Crystal record: La2NSeF (C2/m)

The starting structure is a calculated one from the Alexandria database (agm004992341).

HSE06: hybrid DFT (our DFT code), gave the structure
r2SCAN: meta-GGA DFT (our DFT code), relaxed for itself
r2SCAN+SOC: meta-GGA DFT (our DFT code), at the HSE06 geometry
PET-MAD-S 1.6: machine-learned potential, relaxed for itself

Computing times, on virtual CPUs of a shared AMD EPYC server
Method | k-points | One run
HSE06 (our DFT code) | 6×6×6 | 58 s on 8 CPUs
HSE06 (VASP) | 4×4×4 | not given
r2SCAN (our DFT code) | 6×6×6 | 1.8 min on 1 CPU
r2SCAN+SOC (our DFT code) | 6×6×6 | 1.7 min on 4 CPUs
HISS (our DFT code) | 4×4×4 | 88 s on 2 CPUs
PET-MAD-S 1.6 | n/a | under 1 s on 1 CPU
One run is the wall time to compute the 10-atom cell from scratch, at fixed geometry with those k-points, plus any analysis of its bands, orbitals and charges, which differs between methods. Semilocal runs correct the energies, forces and stresses of HSE06 (VASP) and HISS (our DFT code) for a coarse k-mesh, and a single run's time leaves them out.

data_La2NSeF
_symmetry_space_group_name_H-M 'C2/m'
_symmetry_Int_Tables_number 12
_cell_length_a 13.647
_cell_length_b 4.069
_cell_length_c 9.902
_cell_angle_alpha 90
_cell_angle_beta 126.34
_cell_angle_gamma 90
loop_
_atom_site_label
_atom_site_fract_x
_atom_site_fract_y
_atom_site_fract_z
N1 0.54 0 0.1812
F1 0.8467 0 0.0714
Se1 0.3143 0 0.3658
La1 0.0661 0 0.3277
La2 0.6577 0 0.081

At 0 K, PBEsol in our DFT code finds no imaginary vibration at the zone centre.

Band gap (eV): HSE06 gives 3.02, r2SCAN gives 2.38, r2SCAN+SOC gives 2.36
Formation energy (eV/atom): HSE06 gives −2.591, r2SCAN gives −2.715, PET-MAD-S 1.6 gives −2.739
Volume per atom (Å³): HSE06 gives 22.15, r2SCAN gives 22.12, PET-MAD-S 1.6 gives 22.18
Bulk modulus (GPa): PET-MAD-S 1.6 gives 62
Harmonic-mean electron mass (m_e): r2SCAN gives 1.034
Shear modulus (GPa): PET-MAD-S 1.6 gives 29
Debye temperature from elasticity (K): PET-MAD-S 1.6 gives 262
Highest TO phonon at Γ (cm⁻¹): PET-MAD-S 1.6 gives 499

In HSE06 the gap is indirect; the valence edge is mainly N p.